Relaxed structures: KAu2

Films of KAu2 with (10-10) faces were cut to different thicknesses. Each has the bulk's composition, and bare surfaces. The in-plane lattice was held at the bulk's, and all atoms relaxed.

KAu2 (P63/mmc), relaxed in PBE (GPAW):
{"group": "P6_3/mmc", "cell": {"a": 5.786, "c": 9.86}, "sites": [["Au", "2a", 0, 0, 0], ["Au", "6h", 0.1675, 0.3351, 0.25], ["K", "4f", "1/3", "2/3", 0.5624]]}

The (10-10) surface of KAu2 (P63/mmc), 5.0 Å film, relaxed in PBE (GPAW):
12
Lattice="5.7861 0 0 0 9.8603 0 0 0 16.3579" pbc="T T F"
K 0 5.256 6.128
Au 2.893 7.395 6.111
K 0 9.535 6.128
Au 1.396 2.465 7.807
Au 4.39 2.465 7.807
Au 2.893 0 8.179
Au 2.893 4.93 8.179
Au 1.396 7.395 8.551
Au 4.39 7.395 8.551
K 0 0.325 10.23
Au 2.893 2.465 10.247
K 0 4.605 10.23

The (10-10) surface of KAu2 (P63/mmc), 10.0 Å film, relaxed in PBE (GPAW):
24
Lattice="5.7861 0 0 0 9.8603 0 0 0 21.3688" pbc="T T F"
K 0 5.346 6.12
K 0 9.444 6.12
Au 2.893 7.395 6.583
Au 1.387 2.465 7.47
Au 4.399 2.465 7.47
Au 2.893 0.012 8.051
Au 2.893 4.918 8.051
Au 1.444 7.395 9.04
Au 4.342 7.395 9.04
K 0 0.567 9.831
K 0 4.363 9.831
Au 2.893 2.465 9.891
K 2.893 5.498 11.538
Au 0 7.395 11.478
K 2.893 9.293 11.538
Au 1.449 2.465 12.328
Au 4.337 2.465 12.328
Au 0 4.942 13.318
Au 0 9.848 13.318
Au 1.506 7.395 13.899
Au 4.28 7.395 13.899
Au 0 2.465 14.786
K 2.893 0.416 15.249
K 2.893 4.514 15.249

The (10-10) surface of KAu2 (P63/mmc), 15.0 Å film, relaxed in PBE (GPAW):
36
Lattice="5.7861 0 0 0 9.8603 0 0 0 26.3798" pbc="T T F"
K 0 5.339 6.088
K 0 9.451 6.088
Au 2.893 7.395 6.565
Au 1.401 2.465 7.449
Au 4.385 2.465 7.449
Au 2.893 0.012 8.012
Au 2.893 4.919 8.012
Au 1.436 7.395 9.033
Au 4.35 7.395 9.033
K 0 0.568 9.782
K 0 4.363 9.782
Au 2.893 2.465 9.908
K 2.893 5.535 11.487
Au 0 7.395 11.519
K 2.893 9.255 11.487
Au 1.443 2.465 12.346
Au 4.344 2.465 12.346
Au 0 0 13.19
Au 0 4.93 13.19
Au 1.443 7.395 14.034
Au 4.344 7.395 14.034
K 2.893 0.605 14.892
Au 0 2.465 14.86
K 2.893 4.325 14.892
Au 2.893 7.395 16.472
K 0 5.498 16.597
K 0 9.293 16.597
Au 1.436 2.465 17.346
Au 4.35 2.465 17.346
Au 2.893 4.942 18.368
Au 2.893 9.849 18.368
Au 1.401 7.395 18.931
Au 4.385 7.395 18.931
Au 2.893 2.465 19.815
K 0 0.409 20.292
K 0 4.521 20.292
